Monoclinic TaNbTe5 from first principles

This crystal was built from TaNbS5 (Pm; itself made from Ta2O5 by substitution) by replacing S by Te.

Method
VASP relaxed the cell in PBE, with PBE PAW potentials (Nb_sv, Te, Ta_pv), a 450 eV cutoff, Gaussian smearing of 0.1 eV. A copy was also relaxed with the machine-learned potential PET-OMAD-S.

Computing times, on virtual CPUs of a shared server
Method | k-points | One run
PBE (VASP) | 7×7×5 | 4.4 min on 2 CPUs
PET-OMAD-S | n/a | under 1 s on 1 CPU
One run is the wall time to compute the 7-atom cell from scratch, at fixed geometry with those k-points, plus any analysis of its bands, orbitals and charges, which differs between methods.

A machine-learned potential finds that this structure, once disturbed, distorts and gains at least 71 meV per atom. The density of states is a broadened average over interpolated bands, and can be 20% or more from the value at the Fermi level itself.

Structure
data_TaNbTe5
_symmetry_space_group_name_H-M 'Pm'
_symmetry_Int_Tables_number 6
_cell_length_a 5.534
_cell_length_b 5.573
_cell_length_c 8.6
_cell_angle_alpha 90
_cell_angle_beta 107.63
_cell_angle_gamma 90
loop_
_atom_site_label
_atom_site_fract_x
_atom_site_fract_y
_atom_site_fract_z
Te1 0.1114 0.5 0.8667
Te2 0.8848 0.5 0.129
Te3 0.6265 0 0.839
Te4 0.3754 0 0.164
Te5 0.9994 0 0.4994
Nb1 0.1093 0 0.8239
Ta1 0.8932 0 0.1781

Properties
Property | PBE | PET-OMAD-S
Formation energy (eV/atom) | −0.015 | 0.035
Volume per atom (Å³) | 36.11 | 34.51
Bulk modulus (GPa) | n/a | 53
Density of states at E_F (states/eV per atom) | 0.77 | n/a

It has no band gap in PBE, and the states at the Fermi level are mainly Te p, Nb d and Ta d.

Stability
At 0 K, PET-OMAD-S finds it unstable, with imaginary vibration in a supercell of 56 atoms (down to 36i cm⁻¹).